Hexagonal PuIn2 from first principles

This crystal was built from PuGa2 (P6/mmm) by replacing Ga by In. Relaxed with PBEsol (VASP) in place of PBEsol (our DFT code), this cell has proportions that differ by 2%, so its geometry is uncertain.

We optimised the atoms and lattice with plane-wave PBEsol in our DFT code, keeping the symmetry. For comparison we relaxed it with the hybrid HSE06 (our DFT code).

Computing times, on virtual CPUs of a shared AMD EPYC server
Method | k-points | One run
PBEsol (our DFT code) | 10×10×12 | 44 s on 1 CPU
r2SCAN+SOC (VASP) | 10×10×12 | not given
rMS-RPBEl (VASP) | 10×10×12 | not given
r2SCAN (VASP) | 10×10×12 | not given
HISS (our DFT code) | 8×8×10 | 2.3 min on 16 CPUs
HSE06 (our DFT code) | 8×8×10 | 2.1 min on 12 CPUs
One run is the wall time to compute the 3-atom cell from scratch, at fixed geometry with those k-points, plus any analysis of its bands, orbitals and charges, which differs between methods.

PBEsol: This metal's shear constants change too much with the k-mesh or smearing to give. In compounds of U, Np and Pu the orbital moment opposes the spin and is usually the larger, so a spin moment doesn't compare with a measured moment. Several 5f metals to which DFT gives moments, such as δ-Pu and UAl2, really have no magnetic order. Spin-orbit coupling is strong in a 5f shell, and a method leaves it out unless its name or settings say otherwise. Energies that count from Pu use its fcc form with parallel spins, and not the stable α phase. PBEsol: Without a Hubbard U, the 5f levels lie too near the Fermi level, and PBEsol's volumes for magnetic 5f compounds are typically 4 to 5% below the measured ones. HSE06: A partly filled 5f shell can settle in one of several states, which need not be the lowest, nor the same in every cell. HSE06 tends to make a metal's bands too wide and its moments too large, so a GGA is often nearer to measurement. Bulk PuIn2 was computed with parallel spins. At its relaxed geometry under PBEsol, the lower of two antiparallel starts ends about 25 meV per magnetic atom lower, so the moment, gap and stability given are not the ground state's.

The crystal is hexagonal (P6/mmm). Its primitive cell in POSCAR format:
PuIn2
1.0
5.1158 0 0
-2.5579 4.4304 0
0 0 3.1966
In Pu
2 1
Direct
0.3333 0.6667 0.5
0.6667 0.3333 0.5
0 0 0

Method | Formation energy (eV/atom) | Spin moment per atom (μB) | Volume per atom (Å³) | Bulk modulus (GPa)
PBEsol | −0.327 | 1.92 | 24.15 | 59
HSE06 | n/a | 1.95 | 26.06 | n/a

It has no band gap in PBEsol, and the states at the Fermi level are mainly Pu f. It has none in HISS or HSE06 either. In VASP, PBEsol gives a formation energy of −0.282 eV/atom. The machine-learned potential SevenNet-l3i5 disagrees on the bulk modulus, giving 263 GPa. r2SCAN in the program VASP disagrees on the formation energy, giving −0.449 eV/atom.

At 0 K, PBEsol finds no imaginary vibration at the zone centre, though the machine-learned potential SevenNet-l3i5 finds it unstable, with imaginary vibration at the zone centre (down to 41i cm⁻¹).